Magnetic moments of ScCuCr3O8 (P63mc)

The starting structure is that of ScMo3ZnO8 (P63mc), with Mo replaced by Cr, and Zn replaced by Cu.

Method
VASP relaxed the atoms and the lattice in PBE+U, with PBE PAW potentials (O, Sc_sv, Cr_pv, Cu), a 520 eV cutoff, Gaussian smearing of 0.05 eV, U = 3.7 eV on Cr d and 5×5×3 k-points along the computed cell's own vectors. r2SCAN was run once at that geometry, with no U, from the same starting spins. Its potential for Cr has the 3p shell in the core. The spins are collinear and spin–orbit coupling is left out, so no moment has an orbital part. An atom's moment is the part within a sphere round it, so the atoms' moments needn't add up to the cell's. In a test, such moments on V to Ni lay typically 0.2 to 0.4 μB from measured ordered moments. In a test, a search of spin orders like the one below ended with antiparallel spins for three in four known antiferromagnets, and with parallel ones for seven in eight ferromagnets.

Computing times, on virtual CPUs of a shared Intel Xeon server
Method | k-points | Work | Runs | Total CPU time
PBE+U (VASP) | 5×5×3 | 1 cell of 26 atoms, relaxed | 5 | 7 h
r2SCAN (VASP) | 5×5×3 | 1 cell of 26 atoms, fixed geometry | 1 | 5.7 h
A total includes any relaxation, mostly from another method's geometry, and further runs for band edges, spin states, other properties or references, whose cells and meshes can differ.

In a metal, r2SCAN tends to overstate moments. The PBE+U formation energy is against the pure elements, each relaxed by the same method but with no U on Cr. It includes the fitted corrections of Wang et al. (2021) that the Materials Project uses: −0.687 eV for each O and −1.999 eV for each Cr. In a test on known compounds, such values lay typically 0.05 eV per atom from measured enthalpies, and over 0.18 in one case of ten. It doesn't show whether the crystal is stable against other compounds.

Structure
The crystal is hexagonal (P63mc). Its 26-atom cell in JSON:
{"lattice_angstrom": [[5.9063, 0.0, 0.0], [-2.9531, 5.115, 0.0], [0.0, 0.0, 9.5463]], "species": ["O", "O", "O", "O", "O", "O", "O", "O", "O", "O", "O", "O", "O", "O", "O", "O", "Sc", "Sc", "Cr", "Cr", "Cr", "Cr", "Cr", "Cr", "Cu", "Cu"], "fractional": [[0.1625, 0.325, 0.6473], [0.8375, 0.1625, 0.1473], [0.325, 0.1625, 0.1473], [0.675, 0.8375, 0.6473], [0.1625, 0.8375, 0.6473], [0.8375, 0.675, 0.1473], [0.4834, 0.9668, 0.3687], [0.5166, 0.4834, 0.8687], [0.9668, 0.4834, 0.8687], [0.0332, 0.5166, 0.3687], [0.0, 0.0, 0.8535], [0.0, 0.0, 0.3535], [0.6667, 0.3333, 0.6388], [0.3333, 0.6667, 0.1388], [0.5166, 0.0332, 0.8687], [0.4834, 0.5166, 0.3687], [0.3333, 0.6667, 0.5293], [0.6667, 0.3333, 0.0293], [0.163, 0.837, 0.2478], [0.837, 0.6741, 0.7478], [0.6741, 0.837, 0.2478], [0.3259, 0.163, 0.7478], [0.837, 0.163, 0.7478], [0.163, 0.3259, 0.2478], [0.3333, 0.6667, 0.9305], [0.6667, 0.3333, 0.4305]]}

Spin moments in μB, in the same order of atoms:
PBE+U: −0.17 −0.17 −0.17 −0.17 −0.17 −0.17 −0.17 −0.17 −0.17 −0.17 −0.10 −0.10 −0.12 −0.12 −0.17 −0.17 0.02 0.02 2.62 2.62 2.62 2.62 2.62 2.62 −0.64 −0.64
r2SCAN: −0.10 −0.10 −0.10 −0.10 −0.10 −0.10 −0.14 −0.14 −0.14 −0.14 −0.04 −0.04 −0.09 −0.09 −0.14 −0.14 0.03 0.03 2.45 2.45 2.45 2.45 2.45 2.45 −0.62 −0.62

Results
Property | Method and value
Net spin moment of the 26-atom cell | PBE+U gives 12.00 μB, r2SCAN gives 12.00 μB
Formation energy | PBE+U gives −2.259 eV/atom
Volume | PBE+U gives 11.09 Å³ per atom

In PBE+U the state given has antiparallel spins that don't cancel, and no gap or one of under 0.1 eV. Its spins started with sizes of 4 μB on Cr and 1 μB on Cu. The crystal was first relaxed from a start with parallel spins, and two other patterns of signs were then tried at that geometry. The first state is the one given. The nearest other had antiparallel spins that don't cancel, with a net moment of 4.00 μB for this cell, and lay 56 meV per atom of Cr or Cu above it. An order that wasn't tried may lie lower. The relaxation kept the symmetry of the atoms and their starting spins. Any distortions of under 0.02 Å were then averaged out.